Relaxed structures: NbRu3

One point defect at a time was put into NbRu3: Nb-on-Ru antisite; H interstitial; O interstitial. The perfect cell has 32 atoms. Its lattice was held, and the atoms relaxed.

A neutral Nb-on-Ru antisite in NbRu3 (Pm-3m), 32-atom cell, relaxed in PBE (Quantum ESPRESSO):
{"group": "P4/mmm", "cell": {"a": 7.784, "c": 7.784}, "sites": [["Nb", "1a", 0, 0, 0], ["Nb", "4j", 0.263, 0.263, 0], ["Nb", "4k", 0.2464, 0.2464, 0.5], ["Ru", "1b", 0, 0, 0.5], ["Ru", "1c", 0.5, 0.5, 0], ["Ru", "1d", 0.5, 0.5, 0.5], ["Ru", "2e", 0, 0.5, 0.5], ["Ru", "2f", 0, 0.5, 0], ["Ru", "8s", 0, 0.2531, 0.2481], ["Ru", "8t", 0.2498, 0.5, 0.2537]]}

A neutral H interstitial in NbRu3 (Pm-3m), 32-atom cell, relaxed in PBE (Quantum ESPRESSO):
{"group": "Pm-3m", "cell": {"a": 7.784}, "sites": [["H", "1a", 0, 0, 0], ["Nb", "8g", 0.2505, 0.2505, 0.2505], ["Ru", "6e", 0, 0, 0.2545], ["Ru", "6f", 0.2498, 0.5, 0.5], ["Ru", "12h", 0, 0.2506, 0.5]]}

A neutral O interstitial in NbRu3 (Pm-3m), 32-atom cell, relaxed in PBE (Quantum ESPRESSO):
{"group": "P4/mmm", "cell": {"a": 7.784, "c": 7.784}, "sites": [["Nb", "2g", 0, 0, 0.2267], ["Nb", "2h", 0.5, 0.5, 0.2512], ["Nb", "4i", 0, 0.5, 0.2472], ["O", "1b", 0, 0, 0.5], ["Ru", "4l", 0, 0.2536, 0], ["Ru", "4m", 0, 0.2664, 0.5], ["Ru", "4n", 0.2499, 0.5, 0], ["Ru", "4o", 0.2452, 0.5, 0.5], ["Ru", "8r", 0.2524, 0.2524, 0.2482]]}
